Trigonal NiAgIn from first principles

This crystal was built from NiCuIn (P3m1; itself made from Cu2In by substitution) by replacing Cu by Ag.

Structure relaxed by PBEsol in the program GPAW. Relaxed separately: the machine-learned potential SevenNet-l3i5 and r2SCAN (VASP).

Computing times, on virtual CPUs of a shared server
Method | k-points | One run
PBEsol (GPAW) | 8×8×3 | 2.2 min on 8 CPUs
r2SCAN (VASP) | 8×8×3 | not given
SevenNet-l3i5 | n/a | under 1 s on 1 CPU
One run is the wall time to compute the 12-atom cell from scratch, at fixed geometry with those k-points, plus any analysis of its bands, orbitals and charges, which differs between methods.

A machine-learned potential finds that this structure, once disturbed, distorts and gains at least 36 meV per atom. The density of states is a broadened average over interpolated bands, and can be 20% or more from the value at the Fermi level itself. The properties listed below are for a state with no moment on Ni.

The crystal is trigonal (P3m1). Its primitive cell in extended XYZ format, in Å:
12
Lattice="4.4223 0 0 -2.2111 3.8298 0 0 0 11.2591" pbc="T T T"
Ni 0 0 11.143
Ni 2.211 1.277 1.148
Ni 0 0 8.659
Ni 0 2.553 10.062
Ag 0 0 2.575
Ag 0 2.553 4.692
Ag 0 0 5.717
Ag 2.211 1.277 6.739
In 2.211 1.277 3.746
In 0 2.553 1.281
In 2.211 1.277 9.812
In 0 2.553 7.609

At 0 K, SevenNet-l3i5 finds it unstable, with imaginary vibration at the zone centre (down to 33i cm⁻¹).

Property | PBEsol | SevenNet-l3i5 | r2SCAN
Formation energy (eV/atom) | −0.016 | −0.008 | n/a
Volume per atom (Å³) | 15.89 | 16.87 | 16.38
Density of states within 0.4 eV of E_F (states/eV per atom) | 0.50 | n/a | 0.48

It has no band gap in PBEsol, and the states at the Fermi level are mainly Ni d.